Relaxed structures: BeZnI4

In BeZnI4, one Zn atom in 8 was replaced by Cu, Cd or In. All runs used one cell of 48 atoms, in which the atoms and the lattice relaxed.

BeZnI4 (I222), relaxed in rVV10 (our DFT code):
{"group": "I222", "cell": {"a": 6.004, "b": 6.413, "c": 11.16}, "sites": [["Be", "2d", 0, 0.5, 0], ["I", "8k", 0.2352, 0.2742, 0.1253], ["Zn", "2a", 0, 0, 0]]}

BeZnI4 (I222), relaxed in r2SCAN+D3(BJ) (our DFT code):
{"group": "I222", "cell": {"a": 6.105, "b": 6.341, "c": 11.345}, "sites": [["Be", "2d", 0, 0.5, 0], ["I", "8k", 0.2278, 0.2716, 0.1219], ["Zn", "2a", 0, 0, 0]]}

Cu substituting for Zn in BeZnI4 (I222), 1 in 8, spin-polarized, relaxed in HSE06+D3 (VASP):
{"group": "F222", "cell": {"a": 12.901, "b": 22.88, "c": 25.56}, "sites": [["Be", "8e", 0.2484, 0, 0.5], ["Be", "8i", 0.25, 0.0021, 0.75], ["Be", "16k", 0.0001, 0.2492, 0.1242], ["Cu", "4a", 0, 0, 0], ["I", "16k", 0.1129, 0.1898, 0.9301], ["I", "16k", 0.1131, 0.1913, 0.6781], ["I", "16k", 0.1133, 0.1908, 0.4294], ["I", "16k", 0.1133, 0.1897, 0.1784], ["I", "16k", 0.134, 0.0618, 0.8021], ["I", "16k", 0.1357, 0.0494, 0.0592], ["I", "16k", 0.1361, 0.063, 0.5512], ["I", "16k", 0.1398, 0.0576, 0.3056], ["Zn", "4b", 0, 0, 0.5], ["Zn", "8g", 0, 0, 0.2518], ["Zn", "8h", 0.25, 0.25, 0.1249], ["Zn", "8h", 0.25, 0.25, 0.6233]]}

Cu substituting for Zn in BeZnI4 (I222), 1 in 8, spin-polarized, relaxed in rVV10 (our DFT code):
{"group": "F222", "cell": {"a": 12.823, "b": 22.223, "c": 23.927}, "sites": [["Be", "8e", 0.2483, 0, 0], ["Be", "8i", 0.25, 0.0002, 0.75], ["Be", "16k", 0.0002, 0.2498, 0.8756], ["Cu", "4a", 0, 0, 0], ["I", "16k", 0.1128, 0.1865, 0.9346], ["I", "16k", 0.1129, 0.187, 0.4342], ["I", "16k", 0.113, 0.1877, 0.6836], ["I", "16k", 0.113, 0.1868, 0.1835], ["I", "16k", 0.1354, 0.0603, 0.0598], ["I", "16k", 0.1369, 0.0631, 0.8089], ["I", "16k", 0.1373, 0.0633, 0.5586], ["I", "16k", 0.1374, 0.0626, 0.3092], ["Zn", "4b", 0, 0, 0.5], ["Zn", "8g", 0, 0, 0.2502], ["Zn", "8h", 0.25, 0.25, 0.1243], ["Zn", "8h", 0.25, 0.25, 0.6237]]}

Cu substituting for Zn in BeZnI4 (I222), 1 in 8, spin-polarized, relaxed in r2SCAN+D3(BJ) (our DFT code):
{"group": "F222", "cell": {"a": 12.702, "b": 22.394, "c": 24.615}, "sites": [["Be", "8e", 0.2495, 0, 0.5], ["Be", "8i", 0.25, 0.0013, 0.75], ["Be", "16k", 0, 0.2493, 0.1241], ["Cu", "4a", 0, 0, 0], ["I", "16k", 0.1138, 0.1878, 0.933], ["I", "16k", 0.1142, 0.1895, 0.6807], ["I", "16k", 0.1143, 0.1879, 0.1809], ["I", "16k", 0.1145, 0.1887, 0.432], ["I", "16k", 0.1342, 0.063, 0.8055], ["I", "16k", 0.1344, 0.0545, 0.0601], ["I", "16k", 0.1354, 0.0633, 0.5551], ["I", "16k", 0.1374, 0.0603, 0.3075], ["Zn", "4b", 0, 0, 0.5], ["Zn", "8g", 0, 0, 0.2509], ["Zn", "8h", 0.25, 0.25, 0.1248], ["Zn", "8h", 0.25, 0.25, 0.623]]}

Cd substituting for Zn in BeZnI4 (I222), 1 in 8, relaxed in HSE06+D3 (VASP):
{"group": "F222", "cell": {"a": 12.966, "b": 23.228, "c": 25.253}, "sites": [["Be", "8e", 0.243, 0, 0.5], ["Be", "8i", 0.25, 0.0002, 0.25], ["Be", "16k", 0.0001, 0.2496, 0.8748], ["Cd", "4a", 0, 0, 0], ["I", "16k", 0.1127, 0.1918, 0.4294], ["I", "16k", 0.113, 0.1914, 0.6795], ["I", "16k", 0.1134, 0.1911, 0.1795], ["I", "16k", 0.1135, 0.1908, 0.929], ["I", "16k", 0.1329, 0.0596, 0.5553], ["I", "16k", 0.1364, 0.059, 0.3041], ["I", "16k", 0.1372, 0.0586, 0.8045], ["I", "16k", 0.1504, 0.0609, 0.056], ["Zn", "4b", 0, 0, 0.5], ["Zn", "8g", 0, 0, 0.2497], ["Zn", "8h", 0.25, 0.25, 0.1251], ["Zn", "8h", 0.25, 0.25, 0.6252]]}

Cd substituting for Zn in BeZnI4 (I222), 1 in 8, relaxed in rVV10 (our DFT code):
{"group": "F222", "cell": {"a": 12.929, "b": 22.261, "c": 24.071}, "sites": [["Be", "8e", 0.2431, 0, 0.5], ["Be", "8i", 0.25, 0.0003, 0.25], ["Be", "16k", 0.0003, 0.2495, 0.8748], ["Cd", "4a", 0, 0, 0], ["I", "16k", 0.1122, 0.1883, 0.4335], ["I", "16k", 0.113, 0.1875, 0.1839], ["I", "16k", 0.113, 0.1877, 0.6837], ["I", "16k", 0.1132, 0.1869, 0.9333], ["I", "16k", 0.1332, 0.0634, 0.5595], ["I", "16k", 0.1363, 0.0628, 0.3081], ["I", "16k", 0.1377, 0.0623, 0.8088], ["I", "16k", 0.1508, 0.0649, 0.0602], ["Zn", "4b", 0, 0, 0.5], ["Zn", "8g", 0, 0, 0.2494], ["Zn", "8h", 0.25, 0.25, 0.1252], ["Zn", "8h", 0.25, 0.25, 0.625]]}

Cd substituting for Zn in BeZnI4 (I222), 1 in 8, relaxed in r2SCAN+D3(BJ) (our DFT code):
{"group": "F222", "cell": {"a": 12.786, "b": 22.646, "c": 24.483}, "sites": [["Be", "8e", 0.2428, 0, 0.5], ["Be", "8i", 0.25, 0.0003, 0.25], ["Be", "16k", 0.0002, 0.2495, 0.8748], ["Cd", "4a", 0, 0, 0], ["I", "16k", 0.1135, 0.19, 0.4317], ["I", "16k", 0.1141, 0.1894, 0.6818], ["I", "16k", 0.1144, 0.1891, 0.182], ["I", "16k", 0.1146, 0.1886, 0.9313], ["I", "16k", 0.1318, 0.0617, 0.5576], ["I", "16k", 0.1351, 0.0611, 0.3063], ["I", "16k", 0.1363, 0.0606, 0.8068], ["I", "16k", 0.1499, 0.0631, 0.0584], ["Zn", "4b", 0, 0, 0.5], ["Zn", "8g", 0, 0, 0.2496], ["Zn", "8h", 0.25, 0.25, 0.1251], ["Zn", "8h", 0.25, 0.25, 0.6251]]}

In substituting for Zn in BeZnI4 (I222), 1 in 8, spin-polarized, relaxed in HSE06+D3 (VASP):
{"group": "F222", "cell": {"a": 13.056, "b": 23.248, "c": 25.168}, "sites": [["Be", "8e", 0.2361, 0, 0.5], ["Be", "8i", 0.25, 0.0007, 0.25], ["Be", "16k", 0.0001, 0.2491, 0.8747], ["I", "16k", 0.1121, 0.1926, 0.4295], ["I", "16k", 0.1127, 0.192, 0.6797], ["I", "16k", 0.1138, 0.191, 0.1795], ["I", "16k", 0.1139, 0.1906, 0.9287], ["I", "16k", 0.1292, 0.0602, 0.5563], ["I", "16k", 0.1358, 0.0591, 0.3037], ["I", "16k", 0.1377, 0.0581, 0.8047], ["I", "16k", 0.1627, 0.062, 0.0567], ["In", "4a", 0, 0, 0], ["Zn", "4b", 0, 0, 0.5], ["Zn", "8g", 0, 0, 0.2494], ["Zn", "8h", 0.25, 0.25, 0.125], ["Zn", "8h", 0.25, 0.25, 0.6254]]}

In substituting for Zn in BeZnI4 (I222), 1 in 8, spin-polarized, relaxed in rVV10 (our DFT code):
{"group": "F222", "cell": {"a": 13.041, "b": 22.239, "c": 24.091}, "sites": [["Be", "8e", 0.2357, 0, 0.5], ["Be", "8i", 0.25, 0.0008, 0.25], ["Be", "16k", 0.0005, 0.2487, 0.8747], ["I", "16k", 0.1113, 0.1895, 0.4334], ["I", "16k", 0.1128, 0.1883, 0.6835], ["I", "16k", 0.1132, 0.1873, 0.1837], ["I", "16k", 0.1137, 0.1864, 0.9328], ["I", "16k", 0.129, 0.0642, 0.5603], ["I", "16k", 0.1354, 0.0629, 0.3075], ["I", "16k", 0.1384, 0.0619, 0.8087], ["I", "16k", 0.1644, 0.0662, 0.061], ["In", "4a", 0, 0, 0], ["Zn", "4b", 0, 0, 0.5], ["Zn", "8g", 0, 0, 0.249], ["Zn", "8h", 0.25, 0.25, 0.1253], ["Zn", "8h", 0.25, 0.25, 0.625]]}

In substituting for Zn in BeZnI4 (I222), 1 in 8, spin-polarized, relaxed in r2SCAN+D3(BJ) (our DFT code):
{"group": "F222", "cell": {"a": 12.892, "b": 22.622, "c": 24.517}, "sites": [["Be", "8e", 0.2354, 0, 0.5], ["Be", "8i", 0.25, 0.0008, 0.25], ["Be", "16k", 0.0003, 0.2488, 0.8747], ["I", "16k", 0.1126, 0.1911, 0.4316], ["I", "16k", 0.1138, 0.19, 0.6817], ["I", "16k", 0.1149, 0.1889, 0.1817], ["I", "16k", 0.1152, 0.1881, 0.9307], ["I", "16k", 0.1277, 0.0625, 0.5583], ["I", "16k", 0.1345, 0.0612, 0.3058], ["I", "16k", 0.1368, 0.0601, 0.8067], ["I", "16k", 0.1629, 0.0641, 0.0591], ["In", "4a", 0, 0, 0], ["Zn", "4b", 0, 0, 0.5], ["Zn", "8g", 0, 0, 0.2493], ["Zn", "8h", 0.25, 0.25, 0.1251], ["Zn", "8h", 0.25, 0.25, 0.6253]]}
